Relaxed structures: In2GaAl2Sb5

In In2GaAl2Sb5, every Al atom was replaced by B, Sc, V or Tl. Each began in the structure of In2GaAl2Sb5, and the atoms and the lattice relaxed within its symmetry.

In2GaSc2Sb5 (Imm2), held on the lattice of In2GaAl2Sb5, relaxed in PBE (VASP):
{"group": "Imm2", "cell": {"a": 4.525, "b": 22.614, "c": 6.363}, "sites": [["Ga", "2a", 0, 0, 0.0229], ["In", "4d", 0, 0.1972, 0.9824], ["Sb", "2b", 0, 0.5, 0.745], ["Sb", "4d", 0, 0.0901, 0.7595], ["Sb", "4d", 0, 0.3006, 0.7431], ["Sc", "4d", 0, 0.4001, 0.0062]]}
